Relaxed structures: YMn2Pd9

In YMn2Pd9, one Mn atom in 4 was replaced by V or Zn. All runs used one cell of 24 atoms, in which the atoms and the lattice relaxed.

YMn2Pd9 (P4/mmm), spin-polarized, not the ground state, relaxed in r2SCAN:
{"group": "P4/mmm", "cell": {"a": 3.988, "c": 11.802}, "sites": [["Mn", "2g", 0, 0, 0.3407], ["Pd", "1c", 0.5, 0.5, 0], ["Pd", "2e", 0, 0.5, 0.5], ["Pd", "2h", 0.5, 0.5, 0.3387], ["Pd", "4i", 0, 0.5, 0.179], ["Y", "1a", 0, 0, 0]]}

V substituting for Mn in YMn2Pd9 (P4/mmm), 1 in 4, spin-polarized, not the ground state, relaxed in r2SCAN:
{"group": "I4mm", "cell": {"a": 5.636, "c": 23.565}, "sites": [["Mn", "2a", 0, 0, 0.1703], ["Mn", "2a", 0, 0, 0.3295], ["Mn", "2a", 0, 0, 0.6697], ["Pd", "4b", 0, 0.5, 0.1698], ["Pd", "4b", 0, 0.5, 0.3309], ["Pd", "4b", 0, 0.5, 0.4992], ["Pd", "8c", 0.247, 0.247, 0.7512], ["Pd", "8c", 0.2481, 0.2481, 0.9097], ["Pd", "8c", 0.2496, 0.2496, 0.0893], ["V", "2a", 0, 0, 0.8293], ["Y", "2a", 0, 0, 0.5003], ["Y", "2a", 0, 0, 0]]}

V substituting for Mn in YMn2Pd9 (P4/mmm), 1 in 4, spin-polarized, not the ground state, relaxed in PBEsol:
{"group": "I4mm", "cell": {"a": 5.562, "c": 23.361}, "sites": [["Mn", "2a", 0, 0, 0.1695], ["Mn", "2a", 0, 0, 0.3297], ["Mn", "2a", 0, 0, 0.6695], ["Pd", "4b", 0, 0.5, 0.1703], ["Pd", "4b", 0, 0.5, 0.3304], ["Pd", "4b", 0, 0.5, 0.4992], ["Pd", "8c", 0.247, 0.247, 0.7515], ["Pd", "8c", 0.2479, 0.2479, 0.909], ["Pd", "8c", 0.2497, 0.2497, 0.0898], ["V", "2a", 0, 0, 0.8296], ["Y", "2a", 0, 0, 0.0001], ["Y", "2a", 0, 0, 0.5006]]}

Zn substituting for Mn in YMn2Pd9 (P4/mmm), 1 in 4, spin-polarized, not the ground state, relaxed in r2SCAN:
{"group": "I4mm", "cell": {"a": 5.649, "c": 23.457}, "sites": [["Mn", "2a", 0, 0, 0.1716], ["Mn", "2a", 0, 0, 0.3296], ["Mn", "2a", 0, 0, 0.6701], ["Pd", "4b", 0, 0.5, 0.1696], ["Pd", "4b", 0, 0.5, 0.3304], ["Pd", "4b", 0, 0.5, 0.5], ["Pd", "8c", 0.2488, 0.2488, 0.9098], ["Pd", "8c", 0.2488, 0.2488, 0.7505], ["Pd", "8c", 0.2499, 0.2499, 0.0897], ["Y", "2a", 0, 0, 0.4992], ["Y", "2a", 0, 0, 0.9999], ["Zn", "2a", 0, 0, 0.8295]]}

Zn substituting for Mn in YMn2Pd9 (P4/mmm), 1 in 4, spin-polarized, not the ground state, relaxed in PBEsol:
{"group": "I4mm", "cell": {"a": 5.572, "c": 23.322}, "sites": [["Mn", "2a", 0, 0, 0.1713], ["Mn", "2a", 0, 0, 0.3296], ["Mn", "2a", 0, 0, 0.6703], ["Pd", "4b", 0, 0.5, 0.0002], ["Pd", "4b", 0, 0.5, 0.1697], ["Pd", "4b", 0, 0.5, 0.3302], ["Pd", "8c", 0.2499, 0.2499, 0.25], ["Pd", "8c", 0.2499, 0.2499, 0.9098], ["Pd", "8c", 0.25, 0.25, 0.0901], ["Y", "2a", 0, 0, 0.4994], ["Y", "2a", 0, 0, 0.9999], ["Zn", "2a", 0, 0, 0.8295]]}
